Relaxed structures: Zr2NiS4

One point defect at a time was put into Zr2NiS4: Ni-on-S antisite (site 2 of 4); Zr-on-Ni antisite; Zr vacancy (7-fold site). The perfect cell has 35 atoms. Its lattice was held, and the atoms relaxed.

Zr2NiS4 (started in Cm), relaxed in PBE0-1/3:
35
Lattice="3.6068 5.5148 5.5366 6.6002 -5.5148 0.0079 2.9934 7.353 -5.5287" pbc="T T T"
S 8.607 3.677 -4.828
S 7.107 -1.838 -2.151
S 7.107 1.838 -2.151
S 7.107 5.515 -2.151
Zr 5.354 0 -1.824
Zr 5.354 3.676 -1.824
Zr 11.954 5.515 -1.816
Zr 5.354 7.353 -1.824
S 3.538 1.838 -1.674
S 10.138 3.677 -1.666
S 3.538 5.515 -1.674
Ni 6.565 -1.838 0.01
Ni 6.565 1.839 0.01
Ni 6.565 5.515 0.01
Ni 13.165 7.353 0.018
Ni 6.565 9.192 0.01
S 5.613 0 0.701
S 5.613 3.677 0.701
S 12.214 5.515 0.709
S 5.613 7.353 0.701
Zr 3.82 -1.838 0.815
Zr 3.82 1.838 0.815
Zr 10.421 3.677 0.823
Zr 3.82 5.515 0.815
Zr 10.421 7.353 0.823
S 8.635 -1.839 1.093
S 2.034 -0.001 1.085
S 8.635 1.838 1.093
S 8.635 5.514 1.093
S 8.635 9.191 1.093
S 4.113 1.838 3.378
S 4.113 5.515 3.378
Zr 8.961 1.838 3.713
S 7.145 0 3.862
S 7.145 3.677 3.862

A neutral Ni-on-S antisite (site 2 of 4) in Zr2NiS4 (Cm), 35-atom cell, relaxed in r2SCAN:
35
Lattice="3.6087 5.5321 5.5497 6.6186 -5.5321 -0.0018 3.0099 7.3761 -5.5516" pbc="T T T"
S 8.681 3.695 -4.827
S 7.134 -1.851 -2.166
S 7.165 1.878 -2.152
S 7.15 5.529 -2.147
Zr 5.36 -0.001 -1.857
Zr 5.335 3.704 -1.857
Zr 11.937 5.483 -1.851
Zr 5.335 7.418 -1.84
S 3.55 1.842 -1.692
Ni 10.002 3.664 -1.733
S 3.539 5.558 -1.68
Ni 6.619 -5.515 0.009
Ni 6.618 -1.841 -0.004
Ni 6.62 1.846 0.002
Ni 6.626 5.51 0.012
Ni 6.594 9.221 -0.015
S 5.661 0.002 0.688
S 5.652 3.685 0.694
S 12.278 5.542 0.693
S 5.667 7.36 0.701
Zr 3.823 -1.835 0.835
Zr 3.83 1.846 0.83
Zr 10.469 3.684 0.803
Zr 3.828 5.533 0.844
Zr 10.443 7.37 0.82
S 8.639 -1.859 1.079
S 2.024 0.012 1.089
S 8.655 1.851 1.065
S 8.661 5.523 1.061
S 8.644 9.226 1.066
S 4.136 1.846 3.39
S 4.104 5.51 3.403
Zr 8.96 1.837 3.695
S 7.143 -0.012 3.866
S 7.158 3.692 3.87

A neutral Ni-on-S antisite (site 2 of 4) in Zr2NiS4 (Cm), 35-atom cell, relaxed in PBEsol (doubtful: it relaxed to a cell whose proportions differ from the given one's by over 8%):
35
Lattice="3.5796 5.4534 5.4657 6.5474 -5.4534 0.0098 2.9678 7.2712 -5.4559" pbc="T T T"
S 8.593 3.643 -4.694
S 7.085 -1.824 -2.126
S 7.12 1.851 -2.102
S 7.103 5.451 -2.098
Zr 5.296 0.004 -1.819
Zr 5.275 3.649 -1.817
Zr 11.812 5.413 -1.801
Zr 5.283 7.303 -1.803
S 3.485 1.817 -1.682
Ni 9.891 3.61 -1.729
S 3.477 5.479 -1.676
Ni 6.552 -5.442 0.02
Ni 6.552 -1.814 0.001
Ni 6.551 1.82 0.014
Ni 6.556 5.436 0.025
Ni 6.533 9.09 0.003
S 5.61 0.001 0.721
S 5.599 3.633 0.728
S 12.152 5.461 0.738
S 5.61 7.259 0.734
Zr 3.777 -1.809 0.83
Zr 3.783 1.819 0.83
Zr 10.345 3.632 0.816
Zr 3.78 5.454 0.834
Zr 10.327 7.266 0.832
S 8.547 5.447 1.049
S 8.526 -1.832 1.065
S 1.983 0.011 1.065
S 8.54 1.824 1.055
S 8.533 9.094 1.054
S 4.133 1.821 3.346
S 4.1 5.43 3.353
Zr 8.866 1.811 3.652
S 7.052 -0.013 3.79
S 7.065 3.639 3.794

A neutral Ni-on-S antisite (site 2 of 4) in Zr2NiS4 (Cm), 35-atom cell, relaxed in r2SCAN+rVV10:
35
Lattice="3.5805 5.5108 5.5171 6.5784 -5.5108 -0.0093 2.9979 7.3478 -5.5264" pbc="T T T"
Ni 9.578 1.85 -5.525
S 8.646 3.681 -4.794
S 7.111 -1.843 -2.165
S 7.148 1.874 -2.144
S 7.129 5.507 -2.14
Zr 5.33 0 -1.854
Zr 5.304 3.69 -1.853
Zr 11.86 5.461 -1.857
Ni 9.916 3.647 -1.758
Zr 5.3 7.39 -1.838
S 3.514 1.834 -1.699
S 3.502 5.534 -1.688
Ni 6.581 -1.833 -0.014
Ni 6.582 1.839 -0.004
Ni 6.586 5.492 0.006
Ni 6.556 9.186 -0.022
S 5.634 0.002 0.692
S 5.624 3.671 0.698
S 12.206 5.52 0.688
S 5.635 7.334 0.704
Zr 3.8 -1.827 0.826
Zr 3.806 1.838 0.821
Zr 10.398 3.67 0.779
Zr 3.803 5.51 0.835
Zr 10.38 7.343 0.805
S 8.601 5.505 1.047
S 8.585 9.191 1.05
S 8.58 -1.852 1.06
S 2.006 0.01 1.079
S 8.594 1.842 1.052
S 4.122 1.839 3.37
S 4.091 5.485 3.383
Zr 8.902 1.831 3.666
S 7.078 -0.009 3.827
S 7.094 3.678 3.83

A neutral Ni-on-S antisite (site 2 of 4) in Zr2NiS4 (Cm), 35-atom cell, relaxed in PBE0-1/3:
35
Lattice="3.6068 5.5148 5.5366 6.6002 -5.5148 0.0079 2.9934 7.353 -5.5287" pbc="T T T"
Ni 9.558 1.855 -5.509
S 8.62 3.684 -4.807
S 7.107 -1.843 -2.168
S 7.135 1.867 -2.147
S 7.128 5.511 -2.142
Zr 5.374 -0.005 -1.826
Zr 5.351 3.69 -1.822
Zr 11.942 5.476 -1.805
Zr 5.355 7.386 -1.803
S 3.553 1.837 -1.68
Ni 9.968 3.656 -1.703
S 3.544 5.54 -1.671
Ni 6.567 -1.834 0.007
Ni 6.566 1.84 0.014
Ni 6.569 5.493 0.023
Ni 6.556 9.192 0
S 5.618 0.002 0.696
S 5.609 3.673 0.703
S 12.221 5.522 0.716
S 5.626 7.341 0.716
Zr 3.82 -1.831 0.816
Zr 3.822 1.84 0.811
Zr 10.434 3.674 0.762
Zr 3.823 5.516 0.825
Zr 10.422 7.347 0.811
S 8.626 -1.853 1.108
S 2.031 0.011 1.109
S 8.642 1.842 1.087
S 8.648 5.509 1.085
S 8.638 9.195 1.091
S 4.127 1.839 3.375
S 4.102 5.497 3.383
Zr 8.976 1.836 3.709
S 7.147 -0.013 3.861
S 7.157 3.68 3.866

A neutral Ni-on-S antisite (site 2 of 4) in Zr2NiS4 (Cm), 35-atom cell, relaxed in HSE06:
35
Lattice="3.62 5.5201 5.5456 6.6168 -5.5201 0.0129 2.9967 7.3601 -5.5326" pbc="T T T"
Ni 9.591 1.857 -5.511
S 8.64 3.687 -4.806
S 7.123 -1.845 -2.161
S 7.149 1.868 -2.144
S 7.141 5.517 -2.139
Zr 5.375 -0.003 -1.828
Zr 5.354 3.693 -1.825
Zr 11.964 5.482 -1.803
Zr 5.361 7.393 -1.807
S 3.559 1.838 -1.678
Ni 10.01 3.66 -1.694
S 3.55 5.547 -1.669
Ni 6.594 -1.836 0.01
Ni 6.595 1.842 0.016
Ni 6.599 5.498 0.026
Ni 6.579 9.201 0.003
S 5.636 0.002 0.701
S 5.627 3.677 0.707
S 12.256 5.529 0.725
S 5.645 7.347 0.719
Zr 3.825 -1.833 0.827
Zr 3.829 1.842 0.823
Zr 10.463 3.677 0.795
Zr 3.83 5.522 0.835
Zr 10.445 7.353 0.827
S 8.644 -1.855 1.111
S 2.031 0.012 1.107
S 8.661 1.845 1.09
S 8.667 5.512 1.088
S 8.655 9.204 1.094
S 4.141 1.841 3.382
S 4.113 5.503 3.39
Zr 8.989 1.837 3.717
S 7.167 -0.015 3.872
S 7.176 3.683 3.877

A neutral Zr-on-Ni antisite in Zr2NiS4 (Cm), 35-atom cell, relaxed in r2SCAN:
35
Lattice="3.6087 5.5321 5.5497 6.6186 -5.5321 -0.0018 3.0099 7.3761 -5.5516" pbc="T T T"
S 8.635 3.661 -4.847
S 7.102 -1.859 -2.191
S 7.106 1.85 -2.211
S 7.165 5.508 -2.109
Zr 5.348 3.714 -1.851
Zr 11.832 5.46 -1.937
Zr 5.336 0.004 -1.849
S 10.125 3.582 -1.723
S 3.563 5.569 -1.746
Zr 5.436 7.366 -1.714
S 3.53 1.858 -1.636
Ni 6.626 1.86 -0.054
Ni 6.637 -1.9 -0.039
Ni 6.587 9.282 0.028
Zr 0.303 -0.082 0.077
Ni 6.586 5.575 0.055
S 5.736 -0.016 0.688
S 5.708 3.722 0.698
S 12.103 5.494 0.708
Zr 3.929 -1.923 0.789
Zr 3.991 1.933 0.848
Zr 10.358 3.664 0.803
Zr 3.739 5.554 0.787
S 5.653 7.41 0.802
Zr 10.261 7.391 0.807
S 8.584 1.836 1.031
S 2.034 3.644 1.021
S 8.582 5.517 1.085
S 8.608 9.278 1.077
S 2.363 0.026 1.271
S 4.054 5.514 3.242
S 4.141 1.901 3.438
Zr 8.861 1.872 3.65
S 7.091 -0.009 3.832
S 7.093 3.759 3.867

A neutral Zr-on-Ni antisite in Zr2NiS4 (Cm), 35-atom cell, relaxed in PBEsol (doubtful: it relaxed to a cell whose proportions differ from the given one's by over 8%):
35
Lattice="3.5796 5.4534 5.4657 6.5474 -5.4534 0.0098 2.9678 7.2712 -5.4559" pbc="T T T"
S 8.544 3.593 -4.721
S 7.061 1.823 -2.168
S 7.055 -1.845 -2.14
S 7.125 5.438 -2.068
Zr 11.688 5.392 -1.886
Zr 5.28 0.001 -1.811
Zr 5.297 3.664 -1.817
S 9.983 3.531 -1.693
S 3.508 5.497 -1.748
Zr 5.375 7.275 -1.671
S 3.474 1.835 -1.633
Ni 6.563 -1.886 -0.023
Ni 6.554 1.83 -0.044
Ni 6.512 9.168 0.037
Zr 0.314 -0.117 0.094
Ni 6.526 5.502 0.056
S 5.679 -0.018 0.722
S 5.668 3.675 0.73
Zr 3.878 -1.894 0.792
Zr 3.939 1.922 0.838
Zr 10.229 3.592 0.822
S 11.952 5.41 0.766
Zr 3.716 5.477 0.765
S 5.611 7.308 0.844
Zr 10.157 7.29 0.788
S 8.543 -1.846 1.005
S 8.47 1.791 1.024
S 8.476 5.436 1.077
S 8.498 9.152 1.066
S 2.348 0.044 1.265
S 4.041 5.431 3.197
S 4.134 1.891 3.389
Zr 8.767 1.829 3.606
S 6.978 -0.01 3.737
S 7.003 3.702 3.794

A neutral Zr-on-Ni antisite in Zr2NiS4 (Cm), 35-atom cell, relaxed in r2SCAN+rVV10:
35
Lattice="3.5805 5.5108 5.5171 6.5784 -5.5108 -0.0093 2.9979 7.3478 -5.5264" pbc="T T T"
S 8.597 3.644 -4.818
S 7.078 -1.852 -2.185
S 7.082 1.843 -2.206
S 7.142 5.487 -2.105
Zr 5.317 3.699 -1.851
Zr 11.755 5.437 -1.944
Zr 5.303 0.005 -1.846
S 3.526 5.55 -1.759
S 10.045 3.568 -1.734
Zr 5.404 7.341 -1.709
S 3.493 1.851 -1.643
Ni 6.586 1.853 -0.064
Ni 6.597 -1.896 -0.046
Ni 6.548 5.556 0.045
Ni 6.544 9.246 0.02
Zr 0.308 -0.09 0.079
S 5.705 -0.016 0.691
S 5.681 3.71 0.698
S 12.028 5.471 0.704
Zr 3.903 -1.918 0.783
Zr 3.966 1.929 0.841
Zr 10.288 3.645 0.793
Zr 3.721 5.533 0.769
S 5.625 7.382 0.808
Zr 10.203 7.366 0.786
S 8.524 1.824 1.016
S 2.016 3.632 1.01
S 8.525 5.497 1.069
S 8.548 9.245 1.061
S 2.353 0.03 1.269
S 4.038 5.493 3.219
S 4.129 1.898 3.419
Zr 8.799 1.864 3.622
S 7.025 -0.01 3.789
S 7.027 3.746 3.83

A neutral Zr-on-Ni antisite in Zr2NiS4 (Cm), 35-atom cell, relaxed in PBE0-1/3:
35
Lattice="3.6068 5.5148 5.5366 6.6002 -5.5148 0.0079 2.9934 7.353 -5.5287" pbc="T T T"
S 8.555 3.575 -4.778
S 4.99 3.756 -4.424
S 7.049 -1.882 -2.19
S 7.056 1.846 -2.221
S 7.137 5.486 -2.094
Zr 11.825 5.516 -1.871
Zr 5.365 -0.019 -1.814
Zr 5.353 3.711 -1.802
S 10.133 3.548 -1.732
S 3.586 5.556 -1.732
Zr 5.458 7.364 -1.694
S 3.545 1.84 -1.616
Ni 6.614 -1.987 0.008
Zr 0.341 -0.093 0.022
Ni 6.579 1.839 -0.024
Ni 6.522 5.584 0.085
Ni 6.557 9.335 0.067
S 5.733 -0.061 0.691
S 5.665 3.713 0.706
Zr 10.362 3.682 0.731
Zr 3.967 -1.932 0.757
Zr 3.994 1.902 0.846
Zr 3.689 5.529 0.803
S 12.017 5.544 0.751
S 5.616 7.441 0.791
Zr 10.148 7.356 0.768
S 8.573 1.856 1.04
S 2.05 3.601 1.014
S 8.546 5.493 1.118
S 2.387 -0.001 1.278
S 4.067 5.519 3.193
S 4.136 1.922 3.43
Zr 8.836 1.832 3.685
S 7.039 -0.004 3.805
S 7.093 3.766 3.868

A neutral Zr-on-Ni antisite in Zr2NiS4 (Cm), 35-atom cell, relaxed in HSE06:
35
Lattice="3.62 5.5201 5.5456 6.6168 -5.5201 0.0129 2.9967 7.3601 -5.5326" pbc="T T T"
S 8.585 3.594 -4.786
S 4.994 3.756 -4.433
S 7.074 -1.877 -2.186
S 7.076 1.846 -2.216
S 7.156 5.492 -2.095
Zr 11.843 5.506 -1.875
Zr 5.363 -0.012 -1.816
Zr 5.359 3.713 -1.809
S 10.15 3.557 -1.714
S 3.589 5.561 -1.731
Zr 5.459 7.367 -1.696
S 3.548 1.847 -1.615
Ni 6.635 -1.97 0.001
Zr 0.336 -0.097 0.04
Ni 6.606 1.84 -0.025
Ni 6.555 5.582 0.081
Ni 6.582 9.332 0.057
S 5.741 -0.052 0.697
S 5.687 3.716 0.713
Zr 3.963 -1.929 0.775
Zr 10.374 3.677 0.767
Zr 3.714 5.536 0.806
S 12.06 5.532 0.764
S 5.637 7.438 0.8
Zr 10.197 7.364 0.783
Zr 3.994 1.914 0.855
S 8.59 1.849 1.049
S 2.046 3.62 1.02
S 8.568 5.5 1.12
S 2.386 0.009 1.279
S 4.073 5.515 3.214
S 4.15 1.922 3.433
Zr 8.864 1.842 3.685
S 7.068 -0.005 3.815
S 7.114 3.76 3.88

A neutral Zr vacancy (7-fold site) in Zr2NiS4 (Cm), 35-atom cell, relaxed in r2SCAN:
34
Lattice="3.6087 5.5321 5.5497 6.6186 -5.5321 -0.0018 3.0099 7.3761 -5.5516" pbc="T T T"
Ni 3.061 7.387 -5.499
S 8.678 3.699 -4.843
S 5.042 7.331 -4.45
S 7.102 -1.815 -2.167
S 7.101 1.853 -2.162
S 7.101 5.501 -2.161
S 7.081 9.219 -2.108
Zr 5.208 0.098 -1.868
Zr 5.209 3.621 -1.865
Zr 5.36 7.404 -1.922
S 3.531 1.838 -1.808
S 10.15 3.689 -1.679
S 3.516 5.535 -1.66
Ni 6.756 -1.889 0.032
Ni 6.638 1.837 0.011
Ni 6.664 5.547 0.021
Ni 6.627 9.228 0.078
S 5.707 -0.042 0.643
S 5.653 3.688 0.65
S 12.289 5.546 0.709
S 5.668 7.362 0.69
Zr 10.444 3.664 0.833
Zr 3.821 5.462 0.836
Zr 10.448 7.378 0.813
Zr 3.778 -1.755 0.858
S 8.671 5.521 1.032
S 8.664 9.221 1.04
S 8.654 -1.789 1.122
S 8.647 1.843 1.076
S 4.126 5.542 3.415
Zr 8.978 -1.883 3.639
Zr 8.947 1.855 3.692
S 7.157 0.017 3.878
S 7.148 3.682 3.879

A neutral Zr vacancy (7-fold site) in Zr2NiS4 (Cm), 35-atom cell, relaxed in PBEsol (doubtful: it relaxed to a cell whose proportions differ from the given one's by over 8%):
34
Lattice="3.5796 5.4534 5.4657 6.5474 -5.4534 0.0098 2.9678 7.2712 -5.4559" pbc="T T T"
Ni 3.023 7.275 -5.409
S 8.594 3.642 -4.709
S 4.98 7.235 -4.378
S 7.066 -1.783 -2.11
S 7.061 1.827 -2.111
S 7.058 5.416 -2.105
Zr 5.298 7.292 -1.863
Zr 5.174 0.075 -1.823
S 3.477 1.806 -1.795
Zr 5.163 3.576 -1.828
Zr 11.855 5.426 -1.843
S 10.015 3.637 -1.656
S 3.451 5.461 -1.66
Ni 6.648 -1.843 0.044
Ni 6.56 1.818 0.016
Ni 6.571 5.453 0.029
Ni 6.555 9.093 0.053
S 5.622 -0.013 0.688
S 5.569 3.62 0.687
S 5.626 7.26 0.737
Zr 3.757 -1.757 0.846
Zr 10.331 3.616 0.839
Zr 3.775 5.406 0.829
S 12.174 5.461 0.76
Zr 10.336 7.27 0.823
S 8.556 5.441 1.021
S 8.553 9.086 1.021
S 8.543 -1.762 1.107
S 8.532 1.823 1.069
S 4.053 1.817 3.348
S 4.129 5.464 3.366
Zr 8.869 1.829 3.656
S 7.069 0.02 3.802
S 7.058 3.622 3.8

A neutral Zr vacancy (7-fold site) in Zr2NiS4 (Cm), 35-atom cell, relaxed in r2SCAN+rVV10:
34
Lattice="3.5805 5.5108 5.5171 6.5784 -5.5108 -0.0093 2.9979 7.3478 -5.5264" pbc="T T T"
Ni 3.053 7.359 -5.473
S 8.637 3.685 -4.814
S 7.077 -1.806 -2.158
S 7.074 1.845 -2.154
S 7.076 5.477 -2.153
S 7.056 9.184 -2.118
Zr 5.176 0.095 -1.861
Zr 5.177 3.608 -1.861
Zr 5.328 7.375 -1.919
S 3.492 1.831 -1.801
S 10.072 3.675 -1.693
S 3.478 5.518 -1.672
Ni 6.708 -1.878 0.028
Ni 6.594 1.83 0.006
Ni 6.617 5.519 0.015
Ni 6.588 9.192 0.061
S 5.67 -0.035 0.653
S 5.612 3.667 0.658
S 12.224 5.525 0.703
S 5.64 7.334 0.693
Zr 3.759 -1.752 0.848
Zr 10.382 3.652 0.816
Zr 3.795 5.446 0.825
Zr 10.384 7.348 0.798
S 8.609 5.498 1.019
S 8.606 9.186 1.023
S 8.611 -1.806 1.095
S 2.033 -0.019 1.083
S 8.588 1.837 1.059
S 4.114 5.521 3.394
Zr 8.919 -1.874 3.608
Zr 8.888 1.848 3.663
S 7.094 0.015 3.837
S 7.081 3.665 3.838

A neutral Zr vacancy (7-fold site) in Zr2NiS4 (Cm), 35-atom cell, relaxed in HSE06:
34
Lattice="3.62 5.5201 5.5456 6.6168 -5.5201 0.0129 2.9967 7.3601 -5.5326" pbc="T T T"
Ni 9.616 1.862 -5.468
S 8.609 3.706 -4.811
S 5.03 7.319 -4.424
S 7.094 -1.825 -2.171
S 7.096 1.857 -2.17
S 7.086 5.482 -2.154
S 7.072 9.19 -2.079
Zr 5.21 0.129 -1.857
Zr 5.348 7.385 -1.906
S 3.528 1.832 -1.802
Zr 5.214 3.601 -1.841
Zr 5.402 11.021 -1.845
S 10.164 3.689 -1.656
S 3.52 5.528 -1.649
Ni 6.608 1.834 -0.003
Ni 6.632 5.526 0.027
Ni 6.845 -1.886 0.065
Ni 6.613 9.192 0.11
S 5.762 -0.096 0.643
S 5.594 3.673 0.657
S 5.652 7.333 0.707
Zr 10.442 3.658 0.832
Zr 3.827 5.49 0.83
S 12.265 5.531 0.755
Zr 10.452 7.354 0.824
Zr 3.727 -1.747 0.854
S 8.665 9.2 1.047
S 8.648 1.839 1.102
S 8.678 5.493 1.06
S 8.663 -1.765 1.181
S 4.143 5.538 3.411
Zr 8.975 1.843 3.715
S 7.18 0.011 3.88
S 7.18 3.684 3.888
